Relaxed structures: CdGa2S4

In CdGa2S4, every S atom was replaced by Se or Te. Each began in the structure of CdGa2S4, and the atoms and the lattice relaxed within its symmetry.

CdGa2Se4 (I-4), held on the lattice of CdGa2S4, relaxed in PBEsol (VASP):
{"group": "I-4", "cell": {"a": 5.517, "c": 10.182}, "sites": [["Cd", "2a", 0, 0, 0], ["Ga", "2b", 0, 0, 0.5], ["Ga", "2d", 0, 0.5, 0.75], ["Se", "8g", 0.2098, 0.7417, 0.3536]]}

CdGa2Se4 (I-4), held on the lattice of CdGa2S4, relaxed in PBE (CP2K):
{"group": "I-4", "cell": {"a": 5.641, "c": 10.369}, "sites": [["Cd", "2a", 0, 0, 0], ["Ga", "2b", 0, 0, 0.5], ["Ga", "2d", 0, 0.5, 0.75], ["Se", "8g", 0.2131, 0.7454, 0.3549]]}
